Computed properties of Zr2GeO3 (P-6m2)

This crystal was built from Ti2GeO3 (P-6m2; itself made from TiO by substitution) by replacing Ti by Zr.

Method
Structure relaxed by PBEsol in the program VASP.

Computing times, on virtual CPUs of a shared server
Method | k-points | One run
PBEsol (VASP) | 14×14×4 | 2.4 min on 1 CPU
One run is the wall time to compute the 6-atom cell from scratch, at fixed geometry with those k-points, plus any analysis of its bands, orbitals and charges, which differs between methods.

A machine-learned potential finds that this structure, once disturbed, distorts and gains at least 127 meV per atom. The density of states is a broadened average over interpolated bands, and can be 20% or more from the value at the Fermi level itself.

Structure
The crystal is hexagonal (P-6m2). Its primitive cell in extended XYZ format, in Å:
6
Lattice="3.0698 0 0 -1.5349 2.6585 0 0 0 9.7027" pbc="T T T"
O 0 0 2.149
O 0 0 4.851
O 0 0 7.554
Zr 1.535 0.886 3.347
Zr 1.535 0.886 6.356
Ge 1.535 0.886 0

Properties
Property | PBEsol
Formation energy (eV/atom) | −2.130
Volume per atom (Å³) | 13.20
Density of states at E_F (states/eV per atom) | 0.51

It has no band gap in PBEsol, and the states at the Fermi level are mainly Zr d. The machine-learned potential MACE-MPA-0 has no result, as it relaxes the parent to another structure.